Relaxed structures: Y3Ag2Si4

Films of Y3Ag2Si4 with (010) faces were cut to different thicknesses. Each has the bulk's composition, and bare surfaces. Indices refer to the conventional cell of the ordered crystal (C2/m). The in-plane lattice was held at the bulk's, and all atoms relaxed.

The (010) surface of Y3Ag2Si4 (C2/m), 4.2 Å film, relaxed in r2SCAN:
18
Lattice="8.2095 0.0666 0 -2.6023 10.4088 0 0 0 15.0993" pbc="T T F"
Ag 1.395 0.339 6.315
Y -1.301 5.204 6.266
Ag 4.212 10.136 6.315
Si -0.478 2.238 6.351
Si 6.085 8.238 6.351
Si 3.877 4.704 6.658
Si 1.73 5.772 6.658
Y 5.083 2.16 7.319
Y 0.525 8.315 7.319
Y 1.826 3.111 7.78
Y 3.781 7.365 7.78
Si 3.031 0.567 8.441
Si 2.576 9.908 8.441
Si 7.386 3.033 8.748
Si -1.779 7.442 8.748
Y 0 0 8.833
Ag 5.513 4.932 8.785
Ag 0.094 5.544 8.785

The (010) surface of Y3Ag2Si4 (C2/m), 4.2 Å film, relaxed in PBEsol:
18
Lattice="8.1574 0.0019 0 -2.6665 10.2385 0 0 0 15.0993" pbc="T T F"
Y -1.333 5.119 6.247
Ag 1.388 0.371 6.357
Si -0.46 2.196 6.377
Si 5.951 8.044 6.377
Ag 4.103 9.87 6.357
Si 3.83 4.599 6.638
Si 1.661 5.641 6.638
Y 5.005 2.053 7.194
Y 0.486 8.188 7.194
Y 1.819 3.068 7.905
Y 3.672 7.172 7.905
Si 2.994 0.522 8.461
Si 2.497 9.718 8.461
Si 7.284 2.925 8.722
Ag 5.437 4.75 8.742
Ag 0.054 5.49 8.742
Si -1.793 7.315 8.722
Y 0 0 8.852

The (010) surface of Y3Ag2Si4 (C2/m), 6.3 Å film, relaxed in r2SCAN:
27
Lattice="8.2095 0.0666 0 -2.6023 10.4088 0 0 0 17.1986" pbc="T T F"
Ag 1.812 1.139 6.44
Si 3.735 4.567 6.445
Si 1.872 5.909 6.445
Ag 3.795 9.336 6.44
Si -0.386 2.34 6.466
Y -1.301 5.204 6.536
Si 5.993 8.135 6.466
Y 4.973 1.845 6.739
Y 0.634 8.63 6.739
Y 0 0 8.599
Si 3.059 0.574 8.599
Si 7.065 2.976 8.599
Y 1.806 3.459 8.599
Ag 4.913 4.233 8.599
Ag 0.695 6.242 8.599
Y 3.802 7.017 8.599
Si -1.458 7.5 8.599
Si 2.549 9.901 8.599
Y 4.973 1.845 10.46
Y 0.634 8.63 10.46
Si -0.386 2.34 10.733
Y -1.301 5.204 10.662
Si 5.993 8.135 10.733
Ag 1.812 1.139 10.758
Si 3.735 4.567 10.754
Si 1.872 5.909 10.754
Ag 3.795 9.336 10.758

The (010) surface of Y3Ag2Si4 (C2/m), 6.3 Å film, relaxed in PBEsol:
27
Lattice="8.1574 0.0019 0 -2.6665 10.2385 0 0 0 17.1986" pbc="T T F"
Ag 1.749 0.987 6.436
Si 3.724 4.526 6.445
Si 1.767 5.715 6.445
Ag 3.742 9.253 6.436
Si -0.391 2.28 6.466
Si 5.882 7.961 6.466
Y -1.333 5.119 6.555
Y 4.907 1.784 6.738
Y 0.584 8.456 6.738
Y 0 0 8.599
Si 3.033 0.547 8.599
Si 6.982 2.848 8.599
Y 1.772 3.335 8.599
Ag 4.837 4.128 8.599
Ag 0.654 6.112 8.599
Y 3.718 6.906 8.599
Si -1.491 7.393 8.599
Si 2.458 9.694 8.599
Y 4.907 1.784 10.46
Y 0.584 8.456 10.46
Y -1.333 5.119 10.643
Si -0.391 2.28 10.733
Si 5.882 7.961 10.733
Ag 1.749 0.987 10.762
Si 3.724 4.526 10.754
Si 1.767 5.715 10.754
Ag 3.742 9.253 10.762

The (010) surface of Y3Ag2Si4 (C2/m), 8.4 Å film, relaxed in r2SCAN:
36
Lattice="8.2095 0.0666 0 -2.6023 10.4088 0 0 0 19.2978" pbc="T T F"
Ag 2.163 1.961 6.388
Si 3.679 4.401 6.442
Si 1.928 6.074 6.442
Ag 3.444 8.514 6.388
Si -0.281 2.445 6.554
Y -1.301 5.204 6.605
Si 5.889 8.03 6.554
Y 5.174 1.881 6.706
Y 0.433 8.595 6.706
Y 0 0 8.307
Si 3.046 0.579 8.376
Si 2.561 9.897 8.376
Si 7.076 3.06 8.67
Y 1.804 3.609 8.737
Ag 4.87 4.132 8.718
Ag 0.738 6.344 8.718
Y 3.803 6.866 8.737
Si -1.469 7.415 8.67
Ag 2.039 1.139 10.58
Y 5.104 1.662 10.561
Si -0.168 2.211 10.628
Si 5.775 8.264 10.628
Y 0.503 8.814 10.561
Ag 3.569 9.336 10.58
Si 3.862 4.692 10.922
Si 1.745 5.783 10.922
Y -1.301 5.204 10.991
Y 1.734 3.39 12.592
Y 3.873 7.085 12.592
Y 0 0 12.693
Si 7.19 2.826 12.744
Si -1.582 7.65 12.744
Si 3.229 0.87 12.856
Ag 4.745 3.31 12.91
Ag 0.862 7.166 12.91
Si 2.378 9.606 12.856

The (010) surface of Y3Ag2Si4 (C2/m), 8.4 Å film, relaxed in PBEsol:
36
Lattice="8.1574 0.0019 0 -2.6665 10.2385 0 0 0 19.2978" pbc="T T F"
Ag 2.166 1.887 6.419
Si 3.617 4.271 6.436
Si 1.874 5.969 6.436
Ag 3.325 8.353 6.419
Si -0.255 2.406 6.563
Y -1.333 5.119 6.612
Si 5.746 7.834 6.563
Y 5.153 1.767 6.696
Y 0.338 8.473 6.696
Y 0 0 8.335
Si 3.026 0.558 8.416
Si 2.465 9.682 8.416
Si 7.016 2.949 8.663
Ag 4.812 4.011 8.69
Ag 0.679 6.229 8.69
Si -1.525 7.292 8.663
Y 1.767 3.524 8.754
Y 3.724 6.716 8.754
Y 5.057 1.597 10.544
Y 0.434 8.643 10.544
Ag 2.012 1.11 10.608
Si -0.192 2.172 10.635
Si 5.683 8.068 10.635
Ag 3.479 9.13 10.608
Si 3.799 4.563 10.882
Si 1.692 5.677 10.882
Y -1.333 5.119 10.963
Y 1.671 3.354 12.602
Y 3.82 6.886 12.602
Y 0 0 12.686
Si 7.079 2.715 12.735
Si -1.588 7.525 12.735
Si 3.207 0.85 12.862
Ag 4.658 3.234 12.879
Ag 0.833 7.006 12.879
Si 2.284 9.391 12.862
